Relaxed structures: Cd3ZnSe4

In Cd3ZnSe4, a fraction x of the Cd atoms was replaced by Mg. Every composition used one cell of 8 atoms with 3 of these sites, and the atoms and the lattice relaxed.

Cd3ZnSe4 (Cm), relaxed in HSE06 (our DFT code):
{"group": "Cm", "cell": {"a": 15.782, "b": 4.258, "c": 7.394, "beta": 117.8}, "sites": [["Cd", "2a", 0.0038, 0, 0.3368], ["Cd", "2a", 0.2511, 0, 0.9198], ["Cd", "2a", 0.494, 0, 0.8283], ["Se", "2a", 0.062, 0, 0.732], ["Se", "2a", 0.071, 0.5, 0.2336], ["Se", "2a", 0.3035, 0, 0.6229], ["Se", "2a", 0.3131, 0.5, 0.1613], ["Zn", "2a", 0.2497, 0.5, 0.4135]]}

Cd3ZnSe4 (Cm), relaxed in r2SCAN (our DFT code):
{"group": "Cm", "cell": {"a": 15.745, "b": 4.242, "c": 7.372, "beta": 117.74}, "sites": [["Cd", "2a", 0.0041, 0, 0.3371], ["Cd", "2a", 0.2513, 0, 0.9199], ["Cd", "2a", 0.4931, 0, 0.8279], ["Se", "2a", 0.0622, 0, 0.7326], ["Se", "2a", 0.0718, 0.5, 0.234], ["Se", "2a", 0.3028, 0, 0.621], ["Se", "2a", 0.3134, 0.5, 0.1629], ["Zn", "2a", 0.2496, 0.5, 0.4131]]}

Cd3ZnSe4 (Cm), relaxed in PBEsol+U (VASP):
{"group": "Cm", "cell": {"a": 15.615, "b": 4.208, "c": 7.306, "beta": 117.7}, "sites": [["Cd", "2a", 0.0043, 0, 0.3368], ["Cd", "2a", 0.2516, 0, 0.9204], ["Cd", "2a", 0.4923, 0, 0.8271], ["Se", "2a", 0.0622, 0, 0.7329], ["Se", "2a", 0.0727, 0.5, 0.2342], ["Se", "2a", 0.3019, 0, 0.619], ["Se", "2a", 0.3135, 0.5, 0.1643], ["Zn", "2a", 0.2498, 0.5, 0.4135]]}

Cd3ZnSe4 (Cm), relaxed in N12 (VASP):
{"group": "Cm", "cell": {"a": 15.683, "b": 4.227, "c": 7.342, "beta": 117.77}, "sites": [["Cd", "2a", 0.0026, 0, 0.3347], ["Cd", "2a", 0.251, 0, 0.9188], ["Cd", "2a", 0.4948, 0, 0.8295], ["Se", "2a", 0.062, 0, 0.7308], ["Se", "2a", 0.0717, 0.5, 0.235], ["Se", "2a", 0.304, 0, 0.6228], ["Se", "2a", 0.3122, 0.5, 0.1616], ["Zn", "2a", 0.25, 0.5, 0.4151]]}

Cd3ZnSe4 (Cm), relaxed in r2SCAN+D3(BJ) (our DFT code):
{"group": "Cm", "cell": {"a": 15.665, "b": 4.216, "c": 7.331, "beta": 117.7}, "sites": [["Cd", "2a", 0.0041, 0, 0.3371], ["Cd", "2a", 0.2514, 0, 0.9199], ["Cd", "2a", 0.4926, 0, 0.8276], ["Se", "2a", 0.0623, 0, 0.7328], ["Se", "2a", 0.072, 0.5, 0.2338], ["Se", "2a", 0.3025, 0, 0.6206], ["Se", "2a", 0.3136, 0.5, 0.1632], ["Zn", "2a", 0.2497, 0.5, 0.4132]]}

Cd3ZnSe4 (Cm), relaxed in LDA (CP2K):
{"group": "Cm", "cell": {"a": 15.526, "b": 4.174, "c": 7.252, "beta": 117.66}, "sites": [["Cd", "2a", 0.0035, 0, 0.3361], ["Cd", "2a", 0.2513, 0, 0.9192], ["Cd", "2a", 0.4929, 0, 0.8283], ["Se", "2a", 0.0623, 0, 0.7327], ["Se", "2a", 0.0722, 0.5, 0.2346], ["Se", "2a", 0.3029, 0, 0.6207], ["Se", "2a", 0.3134, 0.5, 0.1628], ["Zn", "2a", 0.2498, 0.5, 0.4139]]}

MgCd2ZnSe4 (Cm), relaxed in HSE06 (our DFT code):
{"group": "Cm", "cell": {"a": 15.665, "b": 4.23, "c": 7.337, "beta": 117.9}, "sites": [["Cd", "2a", 0.0013, 0, 0.3356], ["Cd", "2a", 0.4951, 0, 0.8278], ["Mg", "2a", 0.2518, 0, 0.9206], ["Se", "2a", 0.0668, 0, 0.736], ["Se", "2a", 0.0705, 0.5, 0.2345], ["Se", "2a", 0.3035, 0, 0.6286], ["Se", "2a", 0.3092, 0.5, 0.1509], ["Zn", "2a", 0.2502, 0.5, 0.4142]]}

MgCd2ZnSe4 (Cm), relaxed in PBEsol+U (VASP):
{"group": "Cm", "cell": {"a": 15.511, "b": 4.185, "c": 7.27, "beta": 117.88}, "sites": [["Cd", "2a", 0.0021, 0, 0.3368], ["Cd", "2a", 0.4933, 0, 0.8262], ["Mg", "2a", 0.2528, 0, 0.9217], ["Se", "2a", 0.0667, 0, 0.7372], ["Se", "2a", 0.0718, 0.5, 0.2347], ["Se", "2a", 0.3016, 0, 0.6231], ["Se", "2a", 0.3099, 0.5, 0.1552], ["Zn", "2a", 0.2501, 0.5, 0.4134]]}

MgCd2ZnSe4 (Cm), relaxed in N12 (VASP):
{"group": "Cm", "cell": {"a": 15.547, "b": 4.196, "c": 7.28, "beta": 117.88}, "sites": [["Cd", "2a", 0.0011, 0, 0.3347], ["Cd", "2a", 0.495, 0, 0.8277], ["Mg", "2a", 0.2515, 0, 0.921], ["Se", "2a", 0.0668, 0, 0.7355], ["Se", "2a", 0.0713, 0.5, 0.235], ["Se", "2a", 0.3031, 0, 0.6286], ["Se", "2a", 0.3088, 0.5, 0.1508], ["Zn", "2a", 0.2507, 0.5, 0.415]]}

MgCd2ZnSe4 (Cm), relaxed in r2SCAN+D3(BJ) (our DFT code):
{"group": "Cm", "cell": {"a": 15.56, "b": 4.189, "c": 7.269, "beta": 117.81}, "sites": [["Cd", "2a", 0.0014, 0, 0.3359], ["Cd", "2a", 0.4937, 0, 0.8264], ["Mg", "2a", 0.2521, 0, 0.9212], ["Se", "2a", 0.0674, 0, 0.7374], ["Se", "2a", 0.0716, 0.5, 0.2348], ["Se", "2a", 0.3025, 0, 0.6268], ["Se", "2a", 0.3095, 0.5, 0.1521], ["Zn", "2a", 0.2502, 0.5, 0.4137]]}

MgCd2ZnSe4 (Cm), relaxed in LDA (CP2K):
{"group": "Cm", "cell": {"a": 15.435, "b": 4.163, "c": 7.225, "beta": 117.85}, "sites": [["Cd", "2a", 0.0019, 0, 0.3357], ["Cd", "2a", 0.4938, 0, 0.8275], ["Mg", "2a", 0.2523, 0, 0.921], ["Se", "2a", 0.0656, 0, 0.7355], ["Se", "2a", 0.0715, 0.5, 0.2347], ["Se", "2a", 0.3026, 0, 0.624], ["Se", "2a", 0.3104, 0.5, 0.1555], ["Zn", "2a", 0.2501, 0.5, 0.4143]]}

Mg3ZnSe4 (Cm), relaxed in HSE06 (our DFT code):
{"group": "Cm", "cell": {"a": 15.359, "b": 4.172, "c": 7.237, "beta": 118.07}, "sites": [["Mg", "2a", 0.0032, 0, 0.3374], ["Mg", "2a", 0.2506, 0, 0.9193], ["Mg", "2a", 0.498, 0, 0.8305], ["Se", "2a", 0.0617, 0, 0.7303], ["Se", "2a", 0.0657, 0.5, 0.2301], ["Se", "2a", 0.307, 0, 0.6326], ["Se", "2a", 0.3125, 0.5, 0.154], ["Zn", "2a", 0.2495, 0.5, 0.4141]]}

Mg3ZnSe4 (Cm), relaxed in PBEsol+U (VASP):
{"group": "Cm", "cell": {"a": 15.256, "b": 4.14, "c": 7.194, "beta": 118.05}, "sites": [["Mg", "2a", 0.0042, 0, 0.3385], ["Mg", "2a", 0.2512, 0, 0.9202], ["Mg", "2a", 0.4966, 0, 0.8293], ["Se", "2a", 0.0619, 0, 0.7313], ["Se", "2a", 0.0676, 0.5, 0.2308], ["Se", "2a", 0.3048, 0, 0.6271], ["Se", "2a", 0.3129, 0.5, 0.158], ["Zn", "2a", 0.2493, 0.5, 0.4131]]}

Mg3ZnSe4 (Cm), relaxed in r2SCAN+D3(BJ) (our DFT code):
{"group": "Cm", "cell": {"a": 15.251, "b": 4.136, "c": 7.177, "beta": 118.02}, "sites": [["Mg", "2a", 0.0034, 0, 0.3376], ["Mg", "2a", 0.2505, 0, 0.9194], ["Mg", "2a", 0.4975, 0, 0.8301], ["Se", "2a", 0.0618, 0, 0.7306], ["Se", "2a", 0.0663, 0.5, 0.2303], ["Se", "2a", 0.3065, 0, 0.6314], ["Se", "2a", 0.3128, 0.5, 0.155], ["Zn", "2a", 0.2494, 0.5, 0.4138]]}
